Relaxed structures from a DFT study of Ag on Si's site in SiC (F-43m); neutral

They can include metastable forms, forms that only their symmetry keeps from distorting, and reference structures, such as a clean host or a free molecule. Many lattices were held, and may come from another functional.

A supercell with the defect (1 Ag, 32 C and 31 Si atoms, net moment 3 μB), relaxed in r2SCAN:
64
Lattice="0 8.7081 0 -8.7081 0 0 0 0 8.7081" pbc="T T T"
Si -4.354 0.001 0
Ag 0 0.001 0
Si -2.198 2.2 0.005
Si -4.354 4.355 0
Si 0 4.355 0
Si -6.509 6.511 0.005
C -3.268 1.092 1.091
C -5.427 3.282 1.092
C -1.09 3.27 1.091
C -7.617 5.441 1.091
C -3.28 5.429 1.091
C -5.439 7.619 1.091
C -7.477 1.232 1.231
C -1.231 7.478 1.231
Si -2.198 0.007 2.198
Si -4.354 2.181 2.18
Si -0.005 2.2 2.198
Si -6.528 4.355 2.18
Si -2.18 4.356 2.18
Si -8.702 6.511 2.198
Si -4.353 6.529 2.18
Si -6.509 8.704 2.198
C -5.427 1.093 3.28
C -1.09 1.092 3.269
C -7.616 3.282 3.28
C -3.266 3.268 3.266
C -5.441 5.443 3.266
C -1.091 5.429 3.28
C -7.617 7.619 3.269
C -3.28 7.618 3.28
Si -4.354 0.001 4.354
Si 0 0.001 4.354
Si -6.528 2.181 4.353
Si -2.18 2.181 4.355
Si -4.354 4.355 4.354
Si 0 4.355 4.354
Si -6.528 6.529 4.355
Si -2.18 6.529 4.353
C -7.617 1.092 5.439
C -3.28 1.093 5.428
C -5.441 3.268 5.442
C -1.091 3.282 5.428
C -7.616 5.429 5.427
C -3.266 5.443 5.442
C -5.427 7.618 5.428
C -1.09 7.619 5.439
Si -6.509 0.007 6.51
Si -8.702 2.2 6.51
Si -4.353 2.181 6.528
Si -6.528 4.356 6.528
Si -2.18 4.355 6.528
Si -4.354 6.529 6.528
Si -0.005 6.511 6.51
Si -2.198 8.704 6.51
C -1.231 1.232 7.477
C -7.477 7.478 7.477
C -5.439 1.092 7.617
C -7.617 3.27 7.617
C -3.28 3.282 7.616
C -5.427 5.429 7.616
C -1.09 5.441 7.617
C -3.268 7.619 7.617
Si -6.509 2.2 8.703
Si -2.198 6.511 8.703

A supercell with the defect (1 Ag, 108 C and 107 Si atoms, net moment 3 μB), relaxed in r2SCAN:
216
Lattice="0 13.0622 0 -13.0622 0 0 0 0 13.0622" pbc="T T T"
Si -8.708 0 0
Si -4.355 0 0
Ag 0.001 0.001 -0.001
Si -6.531 2.179 0
Si -2.202 2.202 0.005
Si -8.696 4.366 -0.001
Si -4.365 4.366 0.002
Si 0 4.355 0
Si -10.884 6.531 0
Si -6.531 6.531 0.001
Si -2.178 6.531 0
Si -8.696 8.697 0.002
Si -4.365 8.697 -0.001
Si 0 8.707 0
Si -10.86 10.86 0.005
Si -6.531 10.884 0
C -7.62 1.089 1.089
C -3.27 1.091 1.092
C -9.774 3.289 1.092
C -5.446 3.268 1.091
C -1.092 3.27 1.092
C -11.973 5.443 1.089
C -7.614 5.448 1.09
C -3.269 5.445 1.091
C -9.794 7.617 1.091
C -5.448 7.614 1.09
C -1.089 7.619 1.089
C -11.971 9.792 1.092
C -7.617 9.794 1.091
C -3.288 9.774 1.092
C -9.792 11.971 1.092
C -5.443 11.973 1.089
C -11.827 1.235 1.236
C -1.235 11.827 1.235
Si -6.531 0 2.178
Si -2.202 0.005 2.202
Si -8.702 2.181 2.181
Si -4.358 2.18 2.18
Si -0.005 2.202 2.202
Si -10.881 4.36 2.181
Si -6.531 4.357 2.179
Si -2.18 4.359 2.18
Si -8.705 6.531 2.179
Si -4.356 6.532 2.179
Si 0 6.531 2.178
Si -10.882 8.704 2.18
Si -6.531 8.706 2.179
Si -2.181 8.703 2.181
Si -13.057 10.86 2.202
Si -8.704 10.882 2.18
Si -4.359 10.882 2.181
Si -10.86 13.057 2.202
C -9.774 1.092 3.289
C -5.446 1.09 3.269
C -1.092 1.091 3.27
C -11.97 3.289 3.289
C -7.617 3.269 3.269
C -3.268 3.267 3.268
C -9.793 5.446 3.269
C -5.443 5.443 3.268
C -1.091 5.445 3.269
C -11.972 7.617 3.269
C -7.619 7.619 3.268
C -3.269 7.617 3.269
C -9.795 9.795 3.268
C -5.445 9.793 3.269
C -1.092 9.774 3.288
C -11.971 11.971 3.27
C -7.617 11.972 3.269
C -3.288 11.971 3.288
Si -4.365 0.001 4.365
Si 0 0 4.355
Si -10.881 2.181 4.36
Si -6.531 2.18 4.356
Si -2.18 2.18 4.358
Si -8.706 4.356 4.356
Si -4.356 4.356 4.356
Si -0.002 4.366 4.365
Si -10.883 6.531 4.356
Si -6.531 6.531 4.355
Si -2.179 6.532 4.356
Si -8.706 8.707 4.356
Si -4.356 8.707 4.356
Si 0.001 8.697 4.365
Si -10.882 10.882 4.358
Si -6.531 10.883 4.356
Si -2.181 10.882 4.359
Si -8.696 13.06 4.365
C -11.973 1.089 5.443
C -7.614 1.09 5.448
C -3.269 1.09 5.446
C -9.793 3.269 5.446
C -5.443 3.268 5.443
C -1.091 3.268 5.446
C -11.972 5.448 5.448
C -7.619 5.443 5.444
C -3.268 5.443 5.443
C -9.795 7.619 5.443
C -5.443 7.619 5.443
C -1.09 7.614 5.448
C -11.972 9.793 5.446
C -7.619 9.795 5.443
C -3.269 9.793 5.445
C -9.794 11.972 5.446
C -5.448 11.972 5.448
C -1.089 11.973 5.443
Si -10.884 0 6.531
Si -6.531 -0.001 6.531
Si -2.178 0 6.531
Si -8.706 2.18 6.531
Si -4.356 2.18 6.531
Si 0 2.179 6.531
Si -10.883 4.357 6.531
Si -6.531 4.355 6.531
Si -2.179 4.357 6.531
Si -8.707 6.531 6.531
Si -4.355 6.531 6.531
Si -0.001 6.531 6.531
Si -10.883 8.706 6.531
Si -6.531 8.707 6.531
Si -2.179 8.706 6.531
Si -8.705 10.883 6.531
Si -4.356 10.883 6.531
Si 0 10.884 6.531
C -9.794 1.09 7.617
C -5.448 1.09 7.614
C -1.089 1.089 7.62
C -11.972 3.268 7.617
C -7.619 3.267 7.619
C -3.269 3.269 7.617
C -9.795 5.443 7.619
C -5.444 5.443 7.619
C -1.09 5.448 7.614
C -11.972 7.614 7.614
C -7.619 7.619 7.619
C -3.268 7.619 7.619
C -9.793 9.793 7.617
C -5.443 9.795 7.619
C -1.091 9.794 7.617
C -11.973 11.973 7.62
C -7.614 11.972 7.614
C -3.269 11.972 7.617
Si -8.696 0.001 8.696
Si 0 0 8.708
Si -10.882 2.18 8.704
Si -6.531 2.18 8.706
Si -2.181 2.181 8.702
Si -8.707 4.356 8.707
Si -4.356 4.356 8.706
Si 0.001 4.366 8.696
Si -10.883 6.531 8.706
Si -6.531 6.531 8.707
Si -2.179 6.531 8.705
Si -8.706 8.706 8.706
Si -4.356 8.707 8.706
Si -0.002 8.697 8.696
Si -10.881 10.882 8.702
Si -6.531 10.883 8.705
Si -2.18 10.882 8.704
Si -4.365 13.06 8.696
C -11.971 1.091 9.793
C -7.617 1.09 9.794
C -3.289 1.092 9.774
C -9.795 3.267 9.795
C -5.446 3.269 9.793
C -1.092 3.289 9.774
C -11.972 5.445 9.794
C -7.619 5.443 9.795
C -3.269 5.446 9.793
C -9.793 7.616 9.793
C -5.443 7.619 9.795
C -1.091 7.617 9.794
C -11.97 9.773 9.774
C -7.617 9.793 9.793
C -3.268 9.795 9.795
C -9.774 11.971 9.774
C -5.446 11.972 9.794
C -1.092 11.971 9.792
Si -10.86 0.004 10.86
Si -6.531 0 10.884
Si -13.059 2.202 10.86
Si -8.704 2.18 10.882
Si -4.36 2.181 10.881
Si -10.882 4.358 10.882
Si -6.531 4.357 10.883
Si -2.181 4.36 10.881
Si -8.706 6.531 10.883
Si -4.356 6.531 10.883
Si 0 6.531 10.884
Si -10.881 8.702 10.881
Si -6.531 8.706 10.883
Si -2.18 8.704 10.882
Si -8.702 10.882 10.881
Si -4.358 10.882 10.882
Si -0.005 10.86 10.86
Si -2.202 13.057 10.86
C -1.236 1.235 11.827
C -11.827 11.826 11.827
C -9.793 1.091 11.971
C -5.443 1.089 11.973
C -11.971 3.269 11.971
C -7.617 3.268 11.972
C -3.289 3.289 11.97
C -9.794 5.445 11.972
C -5.448 5.448 11.972
C -1.089 5.443 11.973
C -11.973 7.619 11.973
C -7.614 7.614 11.972
C -3.269 7.617 11.972
C -9.774 9.773 11.97
C -5.446 9.793 11.972
C -1.092 9.792 11.971
C -7.62 11.973 11.973
C -3.27 11.971 11.971
Si -10.86 2.202 13.059
Si -2.202 10.86 13.057

A supercell with the defect (1 Ag, 32 C and 31 Si atoms, net moment 3 μB), relaxed in HSE06 with r2SCAN's correction to the forces for the k-mesh:
64
Lattice="0 8.6873 0 -8.6873 0 0 0 0 8.6873" pbc="T T T"
Ag 0 0 0
Si -2.193 2.195 0.006
Si -6.492 6.494 0.006
C -3.262 1.087 1.089
C -5.416 3.272 1.09
C -1.089 3.26 1.089
C -7.6 5.425 1.089
C -3.274 5.414 1.09
C -5.427 7.598 1.089
C -7.46 1.227 1.229
C -1.228 7.459 1.228
Si -2.193 0.007 2.193
Si -4.344 2.176 2.174
Si -0.006 2.195 2.193
Si -6.512 4.344 2.174
Si -2.174 4.345 2.174
Si -8.68 6.494 2.193
Si -4.342 6.513 2.174
Si -6.492 8.682 2.193
C -5.416 1.088 3.273
C -1.089 1.087 3.262
C -7.599 3.271 3.273
C -3.26 3.258 3.26
C -5.43 5.428 3.26
C -1.09 5.414 3.274
C -7.6 7.598 3.262
C -3.274 7.598 3.274
Si -8.686 0.001 4.343
Si -4.343 0.001 4.343
Si -6.511 2.176 4.342
Si -2.174 2.176 4.344
Si -8.686 4.345 4.343
Si -4.343 4.345 4.343
Si -6.512 6.513 4.344
Si -2.174 6.513 4.342
C -7.6 1.087 5.427
C -3.273 1.088 5.416
C -5.43 3.258 5.43
C -1.09 3.272 5.416
C -7.599 5.414 5.416
C -3.26 5.428 5.43
C -5.416 7.598 5.416
C -1.089 7.598 5.427
Si -6.492 0.008 6.492
Si -8.68 2.195 6.492
Si -4.342 2.176 6.511
Si -6.511 4.346 6.511
Si -2.174 4.344 6.512
Si -4.344 6.513 6.512
Si -0.006 6.494 6.492
Si -2.193 8.682 6.492
C -1.229 1.227 7.46
C -7.46 7.459 7.46
C -5.427 1.087 7.6
C -7.6 3.261 7.6
C -3.273 3.271 7.599
C -5.416 5.414 7.599
C -1.089 5.425 7.6
C -3.262 7.598 7.6
Si -4.343 0.001 8.686
Si -6.492 2.195 8.68
Si -8.686 4.345 8.686
Si -4.343 4.345 8.686
Si -2.193 6.494 8.68

A supercell with the defect (1 Ag, 32 C and 31 Si atoms, net moment 3 μB), relaxed in PBEsol with r2SCAN's correction to the forces for the k-mesh:
64
Lattice="0 8.7165 0 -8.7165 0 0 0 0 8.7165" pbc="T T T"
Si -4.357 0.001 -0.001
Si -2.198 2.199 0.007
Si -4.357 4.359 0.001
Si 0.001 4.359 -0.001
Si -6.517 6.519 0.007
C -3.274 1.091 1.093
C -5.435 3.281 1.094
C -1.093 3.272 1.093
C -7.626 5.442 1.093
C -3.283 5.434 1.093
C -5.444 7.624 1.093
C -7.496 1.221 1.224
C -1.218 7.499 1.218
Si -2.195 0.008 2.195
Si -4.359 2.182 2.181
Si -0.007 2.199 2.198
Si -6.534 4.358 2.181
Si -2.181 4.361 2.181
Si -8.709 6.521 2.195
Si -4.355 6.536 2.181
Si -6.517 8.71 2.198
C -5.435 1.092 3.284
C -1.093 1.091 3.274
C -7.625 3.282 3.284
C -3.27 3.269 3.27
C -5.448 5.446 3.27
C -1.093 5.434 3.283
C -7.626 7.624 3.274
C -3.283 7.623 3.283
Si -4.357 -0.001 4.357
Si 0.001 0.001 4.357
Si -6.534 2.182 4.356
Si -2.181 2.182 4.359
Si -4.357 4.359 4.357
Si -0.001 4.359 4.357
Si -6.534 6.536 4.359
Si -2.181 6.536 4.355
C -7.626 1.091 5.445
C -3.284 1.092 5.435
C -5.448 3.269 5.448
C -1.094 3.281 5.435
C -7.625 5.433 5.435
C -3.27 5.446 5.448
C -5.435 7.623 5.435
C -1.093 7.624 5.444
Si -6.518 0.008 6.518
Si -8.709 2.199 6.518
Si -4.356 2.182 6.534
Si -6.534 4.36 6.534
Si -2.181 4.358 6.534
Si -4.359 6.536 6.534
Si -0.007 6.519 6.517
Si -2.198 8.71 6.517
C -1.224 1.221 7.496
C -7.496 7.493 7.496
C -5.445 1.091 7.626
C -7.626 3.272 7.626
C -3.284 3.282 7.625
C -5.435 5.433 7.625
C -1.093 5.442 7.626
C -3.274 7.624 7.626
Ag -8.714 0.003 8.714
Si -6.518 2.199 8.709
Si -2.195 6.521 8.709
